Relaxed structures: Fe3Si

In Fe3Si, every Si atom was replaced by Ga or Sn. Each began in the structure of Fe3Si, and the atoms and the lattice relaxed within its symmetry.

Fe3Ga (Fm-3m), spin-polarized, relaxed in PBE (GPAW):
{"group": "Fm-3m", "cell": {"a": 5.791}, "sites": [["Fe", "4b", 0, 0, 0.5], ["Fe", "8c", 0.25, 0.25, 0.25], ["Ga", "4a", 0, 0, 0]]}

Fe3Ga (Fm-3m), held on the lattice of Fe3Si, spin-polarized, relaxed in PBEsol (VASP):
{"group": "Fm-3m", "cell": {"a": 5.531}, "sites": [["Fe", "4b", 0, 0, 0.5], ["Fe", "8c", 0.25, 0.25, 0.25], ["Ga", "4a", 0, 0, 0]]}

Fe3Ga (Fm-3m), held on the lattice of Fe3Si, spin-polarized, relaxed in PBE (GPAW):
{"group": "Fm-3m", "cell": {"a": 5.621}, "sites": [["Fe", "4b", 0, 0, 0.5], ["Fe", "8c", 0.25, 0.25, 0.25], ["Ga", "4a", 0, 0, 0]]}
